Relaxed structures: TiW2

In TiW2, every Ti atom was replaced by Zr, Hf or Ta. Each began in the structure of TiW2, and the atoms and the lattice relaxed within its symmetry.

TiW2 (P63/mmc), relaxed in BEEF-vdW (VASP):
{"group": "P6_3/mmc", "cell": {"a": 5.328, "c": 8.523}, "sites": [["Ti", "4f", "1/3", "2/3", 0.0599], ["W", "2a", 0, 0, 0], ["W", "6h", 0.1704, 0.3407, 0.75]]}

TiW2 (P63/mmc), relaxed in LDA (VASP):
{"group": "P6_3/mmc", "cell": {"a": 5.238, "c": 8.347}, "sites": [["Ti", "4f", "1/3", "2/3", 0.0595], ["W", "2a", 0, 0, 0], ["W", "6h", 0.1705, 0.3409, 0.75]]}

TiW2 (P63/mmc), relaxed in r2SCAN+SOC (our DFT code):
{"group": "P6_3/mmc", "cell": {"a": 5.298, "c": 8.48}, "sites": [["Ti", "4f", "1/3", "2/3", 0.0598], ["W", "2a", 0, 0, 0], ["W", "6h", 0.1703, 0.3405, 0.75]]}

TiW2 (P63/mmc), relaxed in vdW-DF-C09 (SIESTA):
{"group": "P6_3/mmc", "cell": {"a": 5.283, "c": 8.425}, "sites": [["Ti", "4f", "1/3", "2/3", 0.0602], ["W", "2a", 0, 0, 0], ["W", "6h", 0.1705, 0.3411, 0.75]]}

ZrW2 (P63/mmc), relaxed in BEEF-vdW (VASP):
{"group": "P6_3/mmc", "cell": {"a": 5.451, "c": 8.755}, "sites": [["W", "2a", 0, 0, 0], ["W", "6h", 0.1695, 0.3389, 0.75], ["Zr", "4f", "1/3", "2/3", 0.0602]]}

ZrW2 (P63/mmc), relaxed in HSE06 (our DFT code):
{"group": "P6_3/mmc", "cell": {"a": 5.413, "c": 8.716}, "sites": [["W", "2a", 0, 0, 0], ["W", "6h", 0.1694, 0.3388, 0.75], ["Zr", "4f", "1/3", "2/3", 0.0602]]}

HfW2 (P63/mmc), relaxed in r2SCAN (our DFT code):
{"group": "P6_3/mmc", "cell": {"a": 5.393, "c": 8.678}, "sites": [["Hf", "4f", "1/3", "2/3", 0.0603], ["W", "2a", 0, 0, 0], ["W", "6h", 0.1697, 0.3395, 0.75]]}

HfW2 (P63/mmc), relaxed in PBEsol (our DFT code):
{"group": "P6_3/mmc", "cell": {"a": 5.366, "c": 8.616}, "sites": [["Hf", "4f", "1/3", "2/3", 0.0601], ["W", "2a", 0, 0, 0], ["W", "6h", 0.1697, 0.3394, 0.75]]}

HfW2 (P63/mmc), relaxed in BEEF-vdW (VASP):
{"group": "P6_3/mmc", "cell": {"a": 5.42, "c": 8.717}, "sites": [["Hf", "4f", "1/3", "2/3", 0.0604], ["W", "2a", 0, 0, 0], ["W", "6h", 0.1699, 0.3398, 0.75]]}

HfW2 (P63/mmc), relaxed in r2SCAN+SOC (our DFT code):
{"group": "P6_3/mmc", "cell": {"a": 5.392, "c": 8.676}, "sites": [["Hf", "4f", "1/3", "2/3", 0.0603], ["W", "2a", 0, 0, 0], ["W", "6h", 0.1697, 0.3395, 0.75]]}

HfW2 (P63/mmc), relaxed in HSE06 (our DFT code):
{"group": "P6_3/mmc", "cell": {"a": 5.388, "c": 8.688}, "sites": [["Hf", "4f", "1/3", "2/3", 0.0605], ["W", "2a", 0, 0, 0], ["W", "6h", 0.1698, 0.3395, 0.75]]}

TaW2 (P63/mmc), relaxed in BEEF-vdW (VASP):
{"group": "P6_3/mmc", "cell": {"a": 5.308, "c": 8.659}, "sites": [["Ta", "4f", "1/3", "2/3", 0.0567], ["W", "2a", 0, 0, 0], ["W", "6h", 0.1705, 0.341, 0.75]]}

TaW2 (P63/mmc), relaxed in LDA (VASP):
{"group": "P6_3/mmc", "cell": {"a": 5.225, "c": 8.501}, "sites": [["Ta", "4f", "1/3", "2/3", 0.0543], ["W", "2a", 0, 0, 0], ["W", "6h", 0.1707, 0.3415, 0.75]]}

TaW2 (P63/mmc), relaxed in vdW-DF-C09 (SIESTA):
{"group": "P6_3/mmc", "cell": {"a": 5.265, "c": 8.564}, "sites": [["Ta", "4f", "1/3", "2/3", 0.0559], ["W", "2a", 0, 0, 0], ["W", "6h", 0.1707, 0.3415, 0.75]]}

ZrW2 (P63/mmc), held on the lattice of TiW2, relaxed in r2SCAN (our DFT code):
{"group": "P6_3/mmc", "cell": {"a": 5.298, "c": 8.479}, "sites": [["W", "2a", 0, 0, 0], ["W", "6h", 0.1696, 0.3392, 0.75], ["Zr", "4f", "1/3", "2/3", 0.0601]]}

ZrW2 (P63/mmc), held on the lattice of TiW2, relaxed in PBEsol (our DFT code):
{"group": "P6_3/mmc", "cell": {"a": 5.274, "c": 8.423}, "sites": [["W", "2a", 0, 0, 0], ["W", "6h", 0.1696, 0.3393, 0.75], ["Zr", "4f", "1/3", "2/3", 0.0601]]}

ZrW2 (P63/mmc), held on the lattice of TiW2, relaxed in BEEF-vdW (VASP):
{"group": "P6_3/mmc", "cell": {"a": 5.328, "c": 8.523}, "sites": [["W", "2a", 0, 0, 0], ["W", "6h", 0.1697, 0.3395, 0.75], ["Zr", "4f", "1/3", "2/3", 0.0604]]}

ZrW2 (P63/mmc), held on the lattice of TiW2, relaxed in r2SCAN+SOC (our DFT code):
{"group": "P6_3/mmc", "cell": {"a": 5.298, "c": 8.48}, "sites": [["W", "2a", 0, 0, 0], ["W", "6h", 0.1696, 0.3392, 0.75], ["Zr", "4f", "1/3", "2/3", 0.0602]]}

ZrW2 (P63/mmc), held on the lattice of TiW2, relaxed in HSE06 (our DFT code):
{"group": "P6_3/mmc", "cell": {"a": 5.281, "c": 8.473}, "sites": [["W", "2a", 0, 0, 0], ["W", "6h", 0.1696, 0.3392, 0.75], ["Zr", "4f", "1/3", "2/3", 0.0602]]}
